Relaxed structures: LaLuCO

Films of LaLuCO with (11-20) faces were cut to different thicknesses. Each has the bulk's composition, and bare surfaces. The in-plane lattice was held at the bulk's, and all atoms relaxed.

The (11-20) surface of LaLuCO (R3m), 3.6 Å film, relaxed in PBEsol (VASP):
8
Lattice="6.2148 0 0 -2.0299 5.8074 0 0 0 14.7759" pbc="T T F"
La -0.905 2.827 6.41
Lu 3.099 0.037 6.798
C 1.099 1.325 6.841
O 2.985 4.522 6.935
O 4 1.618 7.84
C 0.085 4.229 7.935
Lu 2.084 2.941 7.978
La -1.92 5.73 8.366

The (11-20) surface of LaLuCO (R3m), 5.3 Å film, relaxed in PBEsol (VASP):
12
Lattice="6.2148 0 0 -2.0299 5.8074 0 0 0 16.5518" pbc="T T F"
La -0.61 2.836 6.346
C 1.14 1.415 6.636
Lu 3.085 0.071 6.74
O 2.661 4.513 6.775
O 4.035 1.403 8.276
Lu 2.136 2.948 8.276
C 0.097 4.233 8.276
La 4.199 5.687 8.276
Lu 3.085 0.071 9.811
O 2.661 4.513 9.777
C 1.14 1.415 9.915
La -0.61 2.836 10.206

The (11-20) surface of LaLuCO (R3m), 7.1 Å film, relaxed in PBEsol (VASP):
16
Lattice="6.2148 0 0 -2.0299 5.8074 0 0 0 18.3277" pbc="T T F"
La -0.816 2.841 6.317
Lu 3.109 0.02 6.744
C 1.126 1.412 6.668
O 2.839 4.501 6.88
O 4.079 1.563 7.914
Lu 2.074 2.878 8.041
C 0.084 4.256 8.02
La -1.969 5.758 8.256
La -0.954 2.855 10.072
C 1.099 1.352 10.307
Lu 1.059 5.782 10.287
O 3.064 4.466 10.414
O 3.854 1.597 11.448
Lu 2.094 2.924 11.584
C 0.111 4.316 11.66
La -1.831 5.745 12.011
